Relaxed structures: Sc4InN5

One point defect at a time was put into Sc4InN5: N vacancy (site 2 of 3); N vacancy (site 3 of 3); Sc vacancy (site 2 of 2). The perfect cell has 30 atoms. Its lattice was held, and the atoms relaxed.

A neutral Sc vacancy (site 2 of 2) in Sc4InN5 (R-3m), 30-atom cell, spin-polarized, relaxed in PBEsol (VASP):
29
Lattice="0 -5.5392 0 -4.7971 2.7696 0 1.599 -0.9232 -12.9494" pbc="T T T"
Sc 0 -5.538 -11.67
Sc -1.6 -2.77 -11.67
N -1.476 -4.545 -10.307
N -3.198 -1.988 -10.307
N -0.123 -1.776 -10.308
Sc 0.037 -3.672 -9.162
Sc -1.636 -0.902 -9.162
Sc -3.197 1.804 -9.162
N -3.198 0 -7.852
N -1.599 -2.769 -7.818
N 0 0 -7.818
In -1.592 -4.612 -6.483
In -3.198 -1.855 -6.483
In -0.007 -1.842 -6.481
N 0.005 -3.688 -5.094
N -1.599 -0.923 -5.094
N -3.2 1.84 -5.094
Sc 0 -5.524 -3.833
Sc -1.612 -2.777 -3.833
Sc -3.185 -0.008 -3.836
N -3.198 -1.847 -2.606
N -0.001 -1.846 -2.565
N -1.599 0.924 -2.606
Sc 0 -3.647 -1.219
Sc -1.559 -0.946 -1.218
Sc -3.237 1.823 -1.219
N -0.001 -5.398 -0.083
N -1.721 -2.839 -0.083
N -3.078 -0.069 -0.084
